Relaxed structures: RuCu3Zn4

In RuCu3Zn4, one Zn atom in 16 was replaced by Al or Ag. All runs used one cell of 32 atoms, in which the atoms and the lattice relaxed.

RuCu3Zn4 (P4/mmm), relaxed in PBEsol:
{"group": "P4/mmm", "cell": {"a": 3.889, "c": 6.634}, "sites": [["Cu", "1b", 0, 0, 0.5], ["Cu", "1c", 0.5, 0.5, 0], ["Cu", "1d", 0.5, 0.5, 0.5], ["Ru", "1a", 0, 0, 0], ["Zn", "4i", 0, 0.5, 0.2535]]}

RuCu3Zn4 (P4/mmm), relaxed in HSE06:
{"group": "P4/mmm", "cell": {"a": 4.016, "c": 6.508}, "sites": [["Cu", "1b", 0, 0, 0.5], ["Cu", "1c", 0.5, 0.5, 0], ["Cu", "1d", 0.5, 0.5, 0.5], ["Ru", "1a", 0, 0, 0], ["Zn", "4i", 0, 0.5, 0.2497]]}

Al substituting for Zn in RuCu3Zn4 (P4/mmm), 1 in 16, relaxed in r2SCAN:
32
Lattice="7.9462 0 0 0 -7.936 0 3.9731 -3.968 -6.4571" pbc="T T T"
Cu 5.948 -5.952 -6.453
Cu 9.944 -5.952 -6.453
Ru 3.973 -7.91 -6.425
Ru 3.973 -3.994 -6.425
Al 3.973 -9.92 -4.937
Zn 7.946 -5.952 -4.859
Zn 7.946 -9.92 -4.777
Zn 5.978 -7.936 -4.81
Zn 9.914 -7.936 -4.81
Zn 3.973 -5.952 -4.765
Zn 5.978 -3.968 -4.81
Zn 9.914 -3.968 -4.81
Cu 3.973 -7.98 -3.241
Cu 7.946 -7.904 -3.219
Cu 5.998 -5.952 -3.222
Cu 9.895 -5.952 -3.222
Cu 7.946 -4 -3.219
Cu 3.973 -3.924 -3.241
Cu 2.023 -1.984 -3.229
Cu 5.923 -1.984 -3.229
Zn 3.973 -5.952 -1.695
Zn 7.946 -1.984 -1.671
Zn 1.981 -7.94 -1.638
Zn 5.965 -7.94 -1.638
Zn 7.946 -5.952 -1.589
Zn 1.981 -3.964 -1.638
Zn 5.965 -3.964 -1.638
Zn 3.973 -1.984 -1.601
Ru 3.973 -7.904 -0.012
Cu 2.02 -5.952 -0.011
Cu 5.926 -5.952 -0.011
Ru 3.973 -4 -0.012

Al substituting for Zn in RuCu3Zn4 (P4/mmm), 1 in 16, relaxed in PBEsol:
32
Lattice="7.8193 0 0 0 -7.8149 0 3.9097 -3.9074 -6.588" pbc="T T T"
Ru 3.91 -7.805 -6.561
Cu 5.86 -5.861 -6.586
Cu 9.779 -5.861 -6.586
Ru 3.91 -3.917 -6.561
Al 3.91 -9.769 -5.009
Zn 7.819 -9.769 -4.897
Zn 5.883 -7.811 -4.911
Zn 9.756 -7.811 -4.911
Zn 3.91 -5.861 -4.889
Zn 7.819 -5.861 -4.937
Zn 5.883 -3.911 -4.911
Zn 9.756 -3.911 -4.911
Cu 1.976 -9.769 -3.295
Cu 5.844 -9.769 -3.295
Cu 3.91 -7.839 -3.304
Cu 7.819 -7.799 -3.284
Cu 5.884 -5.861 -3.287
Cu 9.754 -5.861 -3.287
Cu 3.91 -3.883 -3.304
Cu 7.819 -3.923 -3.284
Zn 1.951 -7.819 -1.669
Zn 5.869 -7.819 -1.669
Zn 3.91 -5.861 -1.702
Zn 1.951 -3.903 -1.669
Zn 5.869 -3.903 -1.669
Zn 3.91 -1.954 -1.653
Zn 7.819 -1.954 -1.683
Zn 7.819 -5.861 -1.641
Ru 3.91 -7.8 -0.01
Cu 1.981 -5.861 -0.011
Cu 5.839 -5.861 -0.011
Ru 3.91 -3.922 -0.01

Al substituting for Zn in RuCu3Zn4 (P4/mmm), 1 in 16, relaxed in HSE06:
32
Lattice="8.1 0 0 0 -8.0801 0 4.05 -4.04 -6.4234" pbc="T T T"
Ru 4.05 -8.069 -6.377
Cu 6.059 -6.06 -6.415
Cu 10.141 -6.06 -6.415
Ru 4.05 -4.051 -6.377
Al 4.05 -10.1 -4.949
Zn 8.1 -6.06 -4.86
Zn 8.1 -10.1 -4.777
Zn 6.099 -8.081 -4.81
Zn 10.101 -8.081 -4.81
Zn 4.05 -6.06 -4.765
Zn 6.099 -4.039 -4.81
Zn 10.101 -4.039 -4.81
Cu 4.05 -8.135 -3.23
Cu 8.1 -8.051 -3.203
Cu 6.112 -6.06 -3.209
Cu 10.088 -6.06 -3.209
Cu 8.1 -4.069 -3.203
Cu 4.05 -3.985 -3.23
Cu 2.066 -2.02 -3.21
Cu 6.034 -2.02 -3.21
Zn 4.05 -6.06 -1.667
Zn 2.016 -8.084 -1.603
Zn 6.084 -8.084 -1.603
Zn 8.1 -6.06 -1.565
Zn 2.016 -4.036 -1.603
Zn 6.084 -4.036 -1.603
Zn 4.05 -2.02 -1.565
Zn 8.1 -2.02 -1.629
Ru 4.05 -8.048 -0.016
Cu 2.061 -6.06 -0.012
Cu 6.04 -6.06 -0.012
Ru 4.05 -4.072 -0.016

Ag substituting for Zn in RuCu3Zn4 (P4/mmm), 1 in 16, relaxed in r2SCAN:
32
Lattice="7.8415 0 0 0 -7.8669 0 3.9207 -3.9335 -6.6514" pbc="T T T"
Zn 7.841 -9.834 -5.022
Zn 5.862 -7.861 -4.976
Zn 9.821 -7.861 -4.976
Zn 3.921 -5.9 -4.995
Zn 5.862 -3.939 -4.976
Zn 9.821 -3.939 -4.976
Zn 7.841 -5.9 -4.948
Ag 3.921 -9.834 -4.836
Cu 7.841 -7.865 -3.339
Cu 3.921 -7.756 -3.265
Cu 1.968 -5.9 -3.317
Cu 5.873 -5.9 -3.317
Cu 3.921 -4.044 -3.265
Cu 7.841 -3.935 -3.339
Cu 5.978 -1.967 -3.304
Cu 9.705 -1.967 -3.304
Zn 1.963 -7.867 -1.688
Zn 5.879 -7.867 -1.688
Zn 7.841 -5.9 -1.689
Zn 1.963 -3.934 -1.688
Zn 5.879 -3.934 -1.688
Zn 3.921 -1.967 -1.744
Zn 7.841 -1.967 -1.691
Zn 3.921 -5.9 -1.615
Ru 7.841 -3.903 -0.051
Ru 7.841 -0.031 -0.051
Cu 1.947 -5.9 -0.017
Cu 5.894 -5.9 -0.017
Ru 3.921 -3.897 0
Cu 1.972 -1.967 -0.017
Cu 5.87 -1.967 -0.017
Ru 3.921 -0.036 0

Ag substituting for Zn in RuCu3Zn4 (P4/mmm), 1 in 16, relaxed in PBEsol:
32
Lattice="7.763 0 0 0 -7.7816 0 3.8815 -3.8908 -6.7063" pbc="T T T"
Zn 7.763 -9.727 -5.054
Zn 5.805 -7.778 -5.017
Zn 9.721 -7.778 -5.017
Zn 3.882 -5.836 -5.028
Zn 7.763 -5.836 -4.998
Zn 5.805 -3.895 -5.017
Zn 9.721 -3.895 -5.017
Ag 3.882 -9.727 -4.892
Cu 7.763 -7.775 -3.366
Cu 7.763 -3.897 -3.366
Cu 3.882 -7.683 -3.295
Cu 1.942 -5.836 -3.347
Cu 5.821 -5.836 -3.347
Cu 3.882 -3.989 -3.295
Cu 5.909 -1.945 -3.332
Cu 9.617 -1.945 -3.332
Zn 3.882 -1.945 -1.751
Zn 1.942 -7.781 -1.699
Zn 5.822 -7.781 -1.699
Zn 7.763 -5.836 -1.696
Zn 1.942 -3.892 -1.699
Zn 5.822 -3.892 -1.699
Zn 7.763 -1.945 -1.711
Zn 3.882 -5.836 -1.641
Cu 1.93 -5.836 -0.016
Cu 5.833 -5.836 -0.016
Ru 3.882 -3.862 -0.002
Ru 7.763 -3.856 -0.046
Cu 1.95 -1.945 -0.015
Cu 5.813 -1.945 -0.015
Ru 3.882 -0.028 -0.002
Ru 7.763 -0.034 -0.046

Ag substituting for Zn in RuCu3Zn4 (P4/mmm), 1 in 16, relaxed in HSE06:
32
Lattice="7.9792 0 0 0 -8.0109 0 3.9896 -4.0055 -6.6309" pbc="T T T"
Ru 7.979 -7.968 -6.629
Ru 7.979 -4.049 -6.629
Zn 7.979 -10.014 -5.049
Zn 5.958 -8.011 -4.99
Zn 10 -8.011 -4.99
Zn 3.99 -6.008 -5.021
Zn 5.958 -4.005 -4.99
Zn 10 -4.005 -4.99
Zn 7.979 -6.008 -4.95
Ag 3.99 -10.014 -4.808
Cu 7.979 -8.019 -3.332
Cu 3.99 -7.889 -3.252
Cu 2.011 -6.008 -3.311
Cu 5.968 -6.008 -3.311
Cu 3.99 -4.127 -3.252
Cu 7.979 -3.997 -3.332
Cu 6.096 -2.003 -3.298
Cu 9.862 -2.003 -3.298
Zn 1.998 -8.01 -1.655
Zn 5.981 -8.01 -1.655
Zn 7.979 -6.008 -1.673
Zn 1.998 -4.006 -1.655
Zn 5.981 -4.006 -1.655
Zn 3.99 -2.003 -1.718
Zn 3.99 -6.008 -1.571
Zn 7.979 -2.003 -1.646
Ru 7.979 -8.028 -0.056
Ru 7.979 -3.988 -0.056
Cu 1.967 -6.008 -0.013
Cu 6.012 -6.008 -0.013
Cu 2.01 -2.003 -0.015
Cu 5.97 -2.003 -0.015
